Relaxed structures: Mg5SSe4

Hydrostatic pressure was applied to Mg5SSe4. The atoms and the lattice relaxed at each pressure.

Mg5SSe4 (Immm), relaxed in r2SCAN-L (VASP):
{"group": "Immm", "cell": {"a": 3.811, "b": 5.396, "c": 19.068}, "sites": [["Mg", "2a", 0, 0, 0], ["Mg", "4i", 0, 0, 0.2015], ["Mg", "4i", 0, 0, 0.4056], ["S", "2d", 0, 0.5, 0], ["Se", "4j", 0, 0.5, 0.1979], ["Se", "4j", 0, 0.5, 0.4009]]}

Mg5SSe4 (Immm), at 2 GPa, relaxed in r2SCAN (VASP):
{"group": "Immm", "cell": {"a": 3.79, "b": 5.364, "c": 18.964}, "sites": [["Mg", "2a", 0, 0, 0], ["Mg", "4i", 0, 0, 0.2016], ["Mg", "4i", 0, 0, 0.4055], ["S", "2d", 0, 0.5, 0], ["Se", "4j", 0, 0.5, 0.1978], ["Se", "4j", 0, 0.5, 0.4008]]}

Mg5SSe4 (Immm), at 2 GPa, relaxed in PBEsol (VASP):
{"group": "Immm", "cell": {"a": 3.778, "b": 5.347, "c": 18.903}, "sites": [["Mg", "2a", 0, 0, 0], ["Mg", "4i", 0, 0, 0.2018], ["Mg", "4i", 0, 0, 0.4058], ["S", "2d", 0, 0.5, 0], ["Se", "4j", 0, 0.5, 0.1975], ["Se", "4j", 0, 0.5, 0.4006]]}

Mg5SSe4 (Immm), at 2 GPa, relaxed in r2SCAN-L (VASP):
{"group": "Immm", "cell": {"a": 3.778, "b": 5.348, "c": 18.902}, "sites": [["Mg", "2a", 0, 0, 0], ["Mg", "4i", 0, 0, 0.2013], ["Mg", "4i", 0, 0, 0.4055], ["S", "2d", 0, 0.5, 0], ["Se", "4j", 0, 0.5, 0.1978], ["Se", "4j", 0, 0.5, 0.4008]]}

Mg5SSe4 (Immm), at 4 GPa, relaxed in r2SCAN (VASP):
{"group": "Immm", "cell": {"a": 3.759, "b": 5.32, "c": 18.808}, "sites": [["Mg", "2a", 0, 0, 0], ["Mg", "4i", 0, 0, 0.2016], ["Mg", "4i", 0, 0, 0.4055], ["S", "2d", 0, 0.5, 0], ["Se", "4j", 0, 0.5, 0.1978], ["Se", "4j", 0, 0.5, 0.4007]]}

Mg5SSe4 (Immm), at 4 GPa, relaxed in PBEsol (VASP):
{"group": "Immm", "cell": {"a": 3.747, "b": 5.302, "c": 18.745}, "sites": [["Mg", "2a", 0, 0, 0], ["Mg", "4i", 0, 0, 0.2018], ["Mg", "4i", 0, 0, 0.4058], ["S", "2d", 0, 0.5, 0], ["Se", "4j", 0, 0.5, 0.1974], ["Se", "4j", 0, 0.5, 0.4005]]}

Mg5SSe4 (Immm), at 4 GPa, relaxed in r2SCAN-L (VASP):
{"group": "Immm", "cell": {"a": 3.748, "b": 5.304, "c": 18.751}, "sites": [["Mg", "2a", 0, 0, 0], ["Mg", "4i", 0, 0, 0.2014], ["Mg", "4i", 0, 0, 0.4055], ["S", "2d", 0, 0.5, 0], ["Se", "4j", 0, 0.5, 0.1978], ["Se", "4j", 0, 0.5, 0.4008]]}

Mg5SSe4 (Immm), at 6 GPa, relaxed in r2SCAN (VASP):
{"group": "Immm", "cell": {"a": 3.731, "b": 5.281, "c": 18.668}, "sites": [["Mg", "2a", 0, 0, 0], ["Mg", "4i", 0, 0, 0.2016], ["Mg", "4i", 0, 0, 0.4055], ["S", "2d", 0, 0.5, 0], ["Se", "4j", 0, 0.5, 0.1977], ["Se", "4j", 0, 0.5, 0.4006]]}

Mg5SSe4 (Immm), at 6 GPa, relaxed in PBEsol (VASP):
{"group": "Immm", "cell": {"a": 3.719, "b": 5.262, "c": 18.602}, "sites": [["Mg", "2a", 0, 0, 0], ["Mg", "4i", 0, 0, 0.2018], ["Mg", "4i", 0, 0, 0.4058], ["S", "2d", 0, 0.5, 0], ["Se", "4j", 0, 0.5, 0.1973], ["Se", "4j", 0, 0.5, 0.4004]]}

Mg5SSe4 (Immm), at 6 GPa, relaxed in r2SCAN-L (VASP):
{"group": "Immm", "cell": {"a": 3.72, "b": 5.263, "c": 18.612}, "sites": [["Mg", "2a", 0, 0, 0], ["Mg", "4i", 0, 0, 0.2016], ["Mg", "4i", 0, 0, 0.4057], ["S", "2d", 0, 0.5, 0], ["Se", "4j", 0, 0.5, 0.1976], ["Se", "4j", 0, 0.5, 0.4006]]}

Mg5SSe4 (Immm), at 8 GPa, relaxed in r2SCAN (VASP):
{"group": "Immm", "cell": {"a": 3.706, "b": 5.244, "c": 18.539}, "sites": [["Mg", "2a", 0, 0, 0], ["Mg", "4i", 0, 0, 0.2016], ["Mg", "4i", 0, 0, 0.4055], ["S", "2d", 0, 0.5, 0], ["Se", "4j", 0, 0.5, 0.1976], ["Se", "4j", 0, 0.5, 0.4005]]}

Mg5SSe4 (Immm), at 8 GPa, relaxed in PBEsol (VASP):
{"group": "Immm", "cell": {"a": 3.693, "b": 5.225, "c": 18.472}, "sites": [["Mg", "2a", 0, 0, 0], ["Mg", "4i", 0, 0, 0.2019], ["Mg", "4i", 0, 0, 0.4058], ["S", "2d", 0, 0.5, 0], ["Se", "4j", 0, 0.5, 0.1973], ["Se", "4j", 0, 0.5, 0.4003]]}

Mg5SSe4 (Immm), at 8 GPa, relaxed in r2SCAN-L (VASP):
{"group": "Immm", "cell": {"a": 3.695, "b": 5.228, "c": 18.486}, "sites": [["Mg", "2a", 0, 0, 0], ["Mg", "4i", 0, 0, 0.2016], ["Mg", "4i", 0, 0, 0.4057], ["S", "2d", 0, 0.5, 0], ["Se", "4j", 0, 0.5, 0.1975], ["Se", "4j", 0, 0.5, 0.4006]]}
